Relaxed structures: Ru3ZnSi2

Hydrostatic pressure was applied to Ru3ZnSi2. The atoms and the lattice relaxed at each pressure.

Ru3ZnSi2 (P4/mmm), relaxed in PBEsol (VASP):
{"group": "P4/mmm", "cell": {"a": 2.911, "c": 8.941}, "sites": [["Ru", "1a", 0, 0, 0], ["Ru", "2g", 0, 0, 0.3158], ["Si", "2h", 0.5, 0.5, 0.1688], ["Zn", "1d", 0.5, 0.5, 0.5]]}

Ru3ZnSi2 (P4/mmm), at 3 GPa, relaxed in r2SCAN (VASP):
{"group": "P4/mmm", "cell": {"a": 2.907, "c": 8.935}, "sites": [["Ru", "1a", 0, 0, 0], ["Ru", "2g", 0, 0, 0.3156], ["Si", "2h", 0.5, 0.5, 0.1686], ["Zn", "1d", 0.5, 0.5, 0.5]]}

Ru3ZnSi2 (P4/mmm), at 3 GPa, relaxed in PBEsol (VASP):
{"group": "P4/mmm", "cell": {"a": 2.9, "c": 8.898}, "sites": [["Ru", "1a", 0, 0, 0], ["Ru", "2g", 0, 0, 0.3165], ["Si", "2h", 0.5, 0.5, 0.1689], ["Zn", "1d", 0.5, 0.5, 0.5]]}

Ru3ZnSi2 (P4/mmm), at 6 GPa, relaxed in r2SCAN (VASP):
{"group": "P4/mmm", "cell": {"a": 2.896, "c": 8.894}, "sites": [["Ru", "1a", 0, 0, 0], ["Ru", "2g", 0, 0, 0.3163], ["Si", "2h", 0.5, 0.5, 0.1687], ["Zn", "1d", 0.5, 0.5, 0.5]]}

Ru3ZnSi2 (P4/mmm), at 6 GPa, relaxed in PBEsol (VASP):
{"group": "P4/mmm", "cell": {"a": 2.89, "c": 8.859}, "sites": [["Ru", "1a", 0, 0, 0], ["Ru", "2g", 0, 0, 0.3172], ["Si", "2h", 0.5, 0.5, 0.1689], ["Zn", "1d", 0.5, 0.5, 0.5]]}

Ru3ZnSi2 (P4/mmm), at 9 GPa, relaxed in r2SCAN (VASP):
{"group": "P4/mmm", "cell": {"a": 2.887, "c": 8.857}, "sites": [["Ru", "1a", 0, 0, 0], ["Ru", "2g", 0, 0, 0.3168], ["Si", "2h", 0.5, 0.5, 0.1688], ["Zn", "1d", 0.5, 0.5, 0.5]]}

Ru3ZnSi2 (P4/mmm), at 9 GPa, relaxed in PBEsol (VASP):
{"group": "P4/mmm", "cell": {"a": 2.881, "c": 8.822}, "sites": [["Ru", "1a", 0, 0, 0], ["Ru", "2g", 0, 0, 0.3177], ["Si", "2h", 0.5, 0.5, 0.169], ["Zn", "1d", 0.5, 0.5, 0.5]]}

Ru3ZnSi2 (P4/mmm), at 12 GPa, relaxed in r2SCAN (VASP):
{"group": "P4/mmm", "cell": {"a": 2.878, "c": 8.821}, "sites": [["Ru", "1a", 0, 0, 0], ["Ru", "2g", 0, 0, 0.3173], ["Si", "2h", 0.5, 0.5, 0.1688], ["Zn", "1d", 0.5, 0.5, 0.5]]}

Ru3ZnSi2 (P4/mmm), at 12 GPa, relaxed in PBEsol (VASP):
{"group": "P4/mmm", "cell": {"a": 2.872, "c": 8.787}, "sites": [["Ru", "1a", 0, 0, 0], ["Ru", "2g", 0, 0, 0.3182], ["Si", "2h", 0.5, 0.5, 0.169], ["Zn", "1d", 0.5, 0.5, 0.5]]}
